Relaxed structures: Sr2Ca2Mg

Films of Sr2Ca2Mg with (110) faces were cut to different thicknesses. Each has the bulk's composition, and bare surfaces. Indices refer to the conventional cell of the ordered crystal (I4/mmm). The in-plane lattice was held at the bulk's, and all atoms relaxed.

Sr2Ca2Mg (I4/mmm), relaxed in r2SCAN:
{"group": "I4/mmm", "cell": {"a": 4.223, "c": 24.314}, "sites": [["Ca", "4e", 0, 0, 0.1992], ["Mg", "2a", 0, 0, 0], ["Sr", "4e", 0, 0, 0.4157]]}

Sr2Ca2Mg (I4/mmm), relaxed in r2SCAN+SOC:
{"group": "I4/mmm", "cell": {"a": 4.221, "c": 24.315}, "sites": [["Ca", "4e", 0, 0, 0.1991], ["Mg", "2a", 0, 0, 0], ["Sr", "4e", 0, 0, 0.4157]]}

The (110) surface of Sr2Ca2Mg (I4/mmm), 5.9 Å film, relaxed in r2SCAN:
10
Lattice="5.9743 0 0 -2.9871 12.1449 0 0 0 15.9374" pbc="T T F"
Sr 0 2.128 6.423
Sr 2.987 10.017 6.423
Ca 2.987 4.836 6.628
Ca 0 7.309 6.628
Mg 2.987 0 6.796
Mg 0 0 9.141
Ca 0 4.836 9.31
Ca 2.987 7.309 9.31
Sr 2.987 2.128 9.515
Sr 0 10.017 9.515

The (110) surface of Sr2Ca2Mg (I4/mmm), 5.9 Å film, relaxed in PBEsol:
10
Lattice="5.8749 0 0 -2.9374 11.8052 0 0 0 15.9374" pbc="T T F"
Sr 0 2.082 6.44
Sr 2.937 9.724 6.44
Ca 2.937 4.696 6.644
Ca 0 7.109 6.644
Mg 2.937 0 6.811
Mg 0 0 9.126
Ca 0 4.696 9.293
Ca 2.937 7.109 9.293
Sr 2.937 2.082 9.497
Sr 0 9.724 9.497

The (110) surface of Sr2Ca2Mg (I4/mmm), 5.9 Å film, relaxed in r2SCAN+SOC:
10
Lattice="5.9642 0 0 -2.9821 12.1934 0 0 0 15.9374" pbc="T T F"
Sr 0 2.135 6.423
Sr 2.982 10.059 6.423
Ca 2.982 4.854 6.633
Ca 0 7.339 6.633
Mg 2.982 0 6.804
Mg 0 0 9.133
Ca 0 4.854 9.305
Ca 2.982 7.339 9.305
Sr 2.982 2.135 9.515
Sr 0 10.059 9.515

The (110) surface of Sr2Ca2Mg (I4/mmm), 8.8 Å film, relaxed in r2SCAN:
15
Lattice="5.9743 0 0 -2.9871 12.1449 0 0 0 18.8749" pbc="T T F"
Sr 0 2.095 6.447
Sr 2.987 10.05 6.447
Mg 2.987 0 6.594
Ca 2.987 4.865 6.662
Ca 0 7.279 6.662
Mg 0 0 9.437
Sr 2.987 2.036 9.437
Ca 0 4.762 9.437
Ca 2.987 7.383 9.437
Sr 0 10.109 9.437
Ca 2.987 4.865 12.213
Ca 0 7.279 12.213
Mg 2.987 0 12.281
Sr 0 2.095 12.428
Sr 2.987 10.05 12.428

The (110) surface of Sr2Ca2Mg (I4/mmm), 8.8 Å film, relaxed in PBEsol:
15
Lattice="5.8749 0 0 -2.9374 11.8052 0 0 0 18.8749" pbc="T T F"
Sr 0 2.055 6.482
Sr 2.937 9.75 6.482
Mg 2.937 0 6.628
Ca 2.937 4.729 6.7
Ca 0 7.076 6.7
Mg 0 0 9.437
Sr 2.937 1.99 9.437
Ca 0 4.623 9.437
Ca 2.937 7.182 9.437
Sr 0 9.815 9.437
Mg 2.937 0 12.247
Ca 2.937 4.729 12.175
Ca 0 7.076 12.175
Sr 0 2.055 12.393
Sr 2.937 9.75 12.393

The (110) surface of Sr2Ca2Mg (I4/mmm), 8.8 Å film, relaxed in r2SCAN+SOC:
15
Lattice="5.9642 0 0 -2.9821 12.1934 0 0 0 18.8749" pbc="T T F"
Sr 0 2.099 6.448
Sr 2.982 10.094 6.448
Mg 2.982 0 6.601
Ca 2.982 4.883 6.672
Ca 0 7.31 6.672
Mg 0 0 9.437
Sr 2.982 2.042 9.437
Ca 0 4.778 9.437
Ca 2.982 7.416 9.437
Sr 0 10.152 9.437
Ca 2.982 4.883 12.203
Ca 0 7.31 12.203
Mg 2.982 0 12.274
Sr 0 2.099 12.426
Sr 2.982 10.094 12.426

The (110) surface of Sr2Ca2Mg (I4/mmm), 11.7 Å film, relaxed in r2SCAN:
20
Lattice="5.9743 0 0 -2.9871 12.1449 0 0 0 21.8123" pbc="T T F"
Sr 0 2.127 6.369
Sr 2.987 10.018 6.369
Mg 2.987 0 6.635
Ca 2.987 4.867 6.68
Ca 0 7.278 6.68
Mg 0 0 9.17
Sr 2.987 2.011 9.456
Ca 0 4.786 9.457
Ca 2.987 7.359 9.457
Sr 0 10.134 9.456
Sr 0 2.011 12.357
Ca 2.987 4.786 12.355
Ca 0 7.359 12.355
Sr 2.987 10.134 12.357
Mg 2.987 0 12.642
Ca 0 4.867 15.132
Ca 2.987 7.278 15.132
Mg 0 0 15.177
Sr 2.987 2.127 15.443
Sr 0 10.018 15.443

The (110) surface of Sr2Ca2Mg (I4/mmm), 11.7 Å film, relaxed in PBEsol:
20
Lattice="5.8749 0 0 -2.9374 11.8052 0 0 0 21.8123" pbc="T T F"
Sr 0 2.08 6.437
Sr 2.937 9.725 6.437
Mg 2.937 0 6.693
Ca 2.937 4.731 6.73
Ca 0 7.074 6.73
Mg 0 0 9.219
Sr 2.937 1.973 9.472
Ca 0 4.649 9.477
Ca 2.937 7.156 9.477
Sr 0 9.832 9.472
Sr 0 1.973 12.34
Ca 2.937 4.649 12.335
Ca 0 7.156 12.335
Sr 2.937 9.832 12.34
Mg 2.937 0 12.593
Mg 0 0 15.119
Ca 0 4.731 15.082
Ca 2.937 7.074 15.082
Sr 2.937 2.08 15.375
Sr 0 9.725 15.375

The (110) surface of Sr2Ca2Mg (I4/mmm), 11.7 Å film, relaxed in r2SCAN+SOC:
20
Lattice="5.9642 0 0 -2.9821 12.1934 0 0 0 21.8123" pbc="T T F"
Sr 0 2.133 6.374
Sr 2.982 10.06 6.374
Mg 2.982 0 6.642
Ca 2.982 4.885 6.689
Ca 0 7.308 6.689
Mg 0 0 9.172
Sr 2.982 2.017 9.458
Ca 0 4.803 9.459
Ca 2.982 7.39 9.459
Sr 0 10.176 9.458
Sr 0 2.017 12.354
Ca 2.982 4.803 12.353
Ca 0 7.39 12.353
Sr 2.982 10.176 12.354
Mg 2.982 0 12.64
Ca 0 4.885 15.123
Ca 2.982 7.308 15.123
Mg 0 0 15.17
Sr 2.982 2.133 15.438
Sr 0 10.06 15.438

The (110) surface of Sr2Ca2Mg (I4/mmm), 14.7 Å film, relaxed in r2SCAN:
25
Lattice="5.9743 0 0 -2.9871 12.1449 0 0 0 24.7497" pbc="T T F"
Sr 0 2.116 6.37
Sr 2.987 10.028 6.37
Mg 2.987 0 6.589
Ca 2.987 4.87 6.624
Ca 0 7.275 6.624
Mg 0 0 9.261
Sr 2.987 2.044 9.414
Ca 0 4.797 9.436
Ca 2.987 7.348 9.436
Sr 0 10.101 9.414
Mg 2.987 0 12.375
Sr 0 2.008 12.375
Ca 2.987 4.828 12.375
Ca 0 7.317 12.375
Sr 2.987 10.137 12.375
Sr 2.987 2.044 15.335
Ca 0 4.797 15.313
Ca 2.987 7.348 15.313
Sr 0 10.101 15.335
Mg 0 0 15.488
Ca 2.987 4.87 18.125
Ca 0 7.275 18.125
Mg 2.987 0 18.161
Sr 0 2.116 18.38
Sr 2.987 10.028 18.38

The (110) surface of Sr2Ca2Mg (I4/mmm), 14.7 Å film, relaxed in PBEsol:
25
Lattice="5.8749 0 0 -2.9374 11.8052 0 0 0 24.7497" pbc="T T F"
Sr 0 2.074 6.458
Sr 2.937 9.731 6.458
Mg 2.937 0 6.679
Ca 2.937 4.736 6.693
Ca 0 7.069 6.693
Mg 0 0 9.318
Sr 2.937 2.011 9.458
Ca 0 4.666 9.473
Ca 2.937 7.139 9.473
Sr 0 9.794 9.458
Mg 2.937 0 12.375
Sr 0 1.982 12.375
Ca 2.937 4.7 12.375
Ca 0 7.106 12.375
Sr 2.937 9.824 12.375
Sr 2.937 2.011 15.292
Ca 0 4.666 15.277
Ca 2.937 7.139 15.277
Sr 0 9.794 15.292
Mg 0 0 15.432
Mg 2.937 0 18.07
Ca 2.937 4.736 18.056
Ca 0 7.069 18.056
Sr 0 2.074 18.291
Sr 2.937 9.731 18.291

The (110) surface of Sr2Ca2Mg (I4/mmm), 14.7 Å film, relaxed in r2SCAN+SOC:
25
Lattice="5.9642 0 0 -2.9821 12.1934 0 0 0 24.7497" pbc="T T F"
Sr 0 2.121 6.377
Sr 2.982 10.072 6.377
Mg 2.982 0 6.603
Ca 2.982 4.888 6.64
Ca 0 7.305 6.64
Mg 0 0 9.264
Sr 2.982 2.05 9.42
Ca 0 4.814 9.443
Ca 2.982 7.38 9.443
Sr 0 10.144 9.42
Mg 2.982 0 12.375
Sr 0 2.013 12.375
Ca 2.982 4.844 12.375
Ca 0 7.349 12.375
Sr 2.982 10.181 12.375
Sr 2.982 2.05 15.33
Ca 0 4.814 15.307
Ca 2.982 7.38 15.307
Sr 0 10.144 15.33
Mg 0 0 15.486
Mg 2.982 0 18.147
Ca 2.982 4.888 18.11
Ca 0 7.305 18.11
Sr 0 2.121 18.372
Sr 2.982 10.072 18.372
